Relaxed structures: Ti2MoN3

Hydrostatic pressure was applied to Ti2MoN3. The atoms and the lattice relaxed at each pressure.

Ti2MoN3 (Immm), unstable to distortion according to a learned potential, relaxed in LDA (SIESTA):
{"group": "Immm", "cell": {"a": 2.947, "b": 4.214, "c": 9.034}, "sites": [["Mo", "2a", 0, 0, 0], ["N", "2d", 0, 0.5, 0], ["N", "4j", 0, 0.5, 0.3245], ["Ti", "4i", 0, 0, 0.3405]]}

Ti2MoN3 (Immm), at 3 GPa, relaxed in r2SCAN (VASP):
{"group": "Immm", "cell": {"a": 2.971, "b": 4.249, "c": 9.139}, "sites": [["Mo", "2a", 0, 0, 0], ["N", "2d", 0, 0.5, 0], ["N", "4j", 0, 0.5, 0.3232], ["Ti", "4i", 0, 0, 0.3418]]}

Ti2MoN3 (Immm), at 3 GPa, relaxed in PBEsol (Quantum ESPRESSO):
{"group": "Immm", "cell": {"a": 2.95, "b": 4.215, "c": 9.041}, "sites": [["Mo", "2a", 0, 0, 0], ["N", "2d", 0, 0.5, 0], ["N", "4j", 0, 0.5, 0.3246], ["Ti", "4i", 0, 0, 0.3406]]}

Ti2MoN3 (Immm), at 3 GPa, relaxed in LDA (SIESTA):
{"group": "Immm", "cell": {"a": 2.939, "b": 4.202, "c": 9.007}, "sites": [["Mo", "2a", 0, 0, 0], ["N", "2d", 0, 0.5, 0], ["N", "4j", 0, 0.5, 0.3245], ["Ti", "4i", 0, 0, 0.3403]]}

Ti2MoN3 (Immm), at 6 GPa, relaxed in r2SCAN (VASP):
{"group": "Immm", "cell": {"a": 2.962, "b": 4.237, "c": 9.111}, "sites": [["Mo", "2a", 0, 0, 0], ["N", "2d", 0, 0.5, 0], ["N", "4j", 0, 0.5, 0.3231], ["Ti", "4i", 0, 0, 0.3417]]}

Ti2MoN3 (Immm), at 6 GPa, relaxed in PBEsol (Quantum ESPRESSO):
{"group": "Immm", "cell": {"a": 2.941, "b": 4.203, "c": 9.014}, "sites": [["Mo", "2a", 0, 0, 0], ["N", "2d", 0, 0.5, 0], ["N", "4j", 0, 0.5, 0.3246], ["Ti", "4i", 0, 0, 0.3405]]}

Ti2MoN3 (Immm), at 6 GPa, relaxed in LDA (SIESTA):
{"group": "Immm", "cell": {"a": 2.93, "b": 4.19, "c": 8.983}, "sites": [["Mo", "2a", 0, 0, 0], ["N", "2d", 0, 0.5, 0], ["N", "4j", 0, 0.5, 0.3244], ["Ti", "4i", 0, 0, 0.3403]]}

Ti2MoN3 (Immm), at 12 GPa, relaxed in PBEsol (Quantum ESPRESSO):
{"group": "Immm", "cell": {"a": 2.925, "b": 4.18, "c": 8.962}, "sites": [["Mo", "2a", 0, 0, 0], ["N", "2d", 0, 0.5, 0], ["N", "4j", 0, 0.5, 0.3245], ["Ti", "4i", 0, 0, 0.3403]]}

Ti2MoN3 (Immm), at 12 GPa, relaxed in LDA (SIESTA):
{"group": "Immm", "cell": {"a": 2.915, "b": 4.169, "c": 8.932}, "sites": [["Mo", "2a", 0, 0, 0], ["N", "2d", 0, 0.5, 0], ["N", "4j", 0, 0.5, 0.3243], ["Ti", "4i", 0, 0, 0.3401]]}
